Relaxed structures: VNbS4

Hydrostatic pressure was applied to VNbS4. The atoms and the lattice relaxed at each pressure.

VNbS4 (Cmmm), at 2 GPa, relaxed in PBEsol (VASP):
{"group": "Cmmm", "cell": {"a": 8.175, "b": 8.235, "c": 3.195}, "sites": [["Nb", "2c", 0, 0.5, 0.5], ["S", "4h", 0.1991, 0, 0.5], ["S", "4i", 0, 0.2841, 0], ["V", "2a", 0, 0, 0]]}

VNbS4 (Cmmm), at 4 GPa, relaxed in PBEsol (VASP):
{"group": "Cmmm", "cell": {"a": 8.138, "b": 8.197, "c": 3.174}, "sites": [["Nb", "2c", 0, 0.5, 0.5], ["S", "4h", 0.1996, 0, 0.5], ["S", "4i", 0, 0.2832, 0], ["V", "2a", 0, 0, 0]]}

VNbS4 (Cmmm), at 8 GPa, relaxed in PBEsol (VASP):
{"group": "Cmmm", "cell": {"a": 8.068, "b": 8.128, "c": 3.138}, "sites": [["Nb", "2c", 0, 0.5, 0.5], ["S", "4h", 0.2005, 0, 0.5], ["S", "4i", 0, 0.2818, 0], ["V", "2a", 0, 0, 0]]}
